Hf5TiC4N2 (C2/m)

This crystal was derived from Zr3C2N (P-3m1) by replacing 83.3% of the Zr by Hf in an ordered pattern, then replacing Zr by Ti.

r2SCAN: meta-GGA DFT (VASP), gave the structure
PET-OMat-S: machine-learned potential, relaxed for itself
BEEF-vdW: plane-wave DFT (VASP), relaxed for itself

Computing times, on virtual CPUs of a shared Intel Xeon server
Method | k-points | One run
r2SCAN (VASP) | 9×6×9 | 3.7 min on 12 CPUs
BEEF-vdW (VASP) | 9×6×9 | 3.4 min on 8 CPUs
PET-OMat-S | n/a | under 1 s on 1 CPU
One run is the wall time to compute the 12-atom cell from scratch, at fixed geometry with those k-points, plus any analysis of its bands, orbitals and charges, which differs between methods.

The formation energy's elemental references include diamond-cubic C. BEEF-vdW is a GGA with nonlocal correlation for dispersion forces, fitted with surface chemistry in mind. The density of states is a broadened average over interpolated bands, and can be 20% or more from the value at the Fermi level itself.

Property | r2SCAN | PET-OMat-S | BEEF-vdW
Formation energy (eV/atom) | −1.482 | −1.299 | −1.255
Volume per atom (Å³) | 11.82 | 11.93 | 11.96
Bulk modulus (GPa) | n/a | 243 | n/a
Density of states within 0.4 eV of E_F (states/eV per atom) | 0.16 | n/a | 0.18

It has no band gap in r2SCAN, and the states at the Fermi level are mainly Hf d and Ti d.

At 0 K, PET-OMat-S finds no imaginary vibration in a supercell of 24 atoms.

data_Hf5TiC4N2
_symmetry_space_group_name_H-M 'C2/m'
_symmetry_Int_Tables_number 12
_cell_length_a 16.717
_cell_length_b 3.225
_cell_length_c 5.581
_cell_angle_alpha 90
_cell_angle_beta 109.47
_cell_angle_gamma 90
loop_
_atom_site_label
_atom_site_fract_x
_atom_site_fract_y
_atom_site_fract_z
C1 0.4156 0 0.0861
C2 0.083 0 0.4204
N1 0.2501 0 0.2517
Hf1 0 0 0
Ti1 0 0.5 0.5
Hf2 0.1631 0 0.8282
Hf3 0.6628 0 0.3314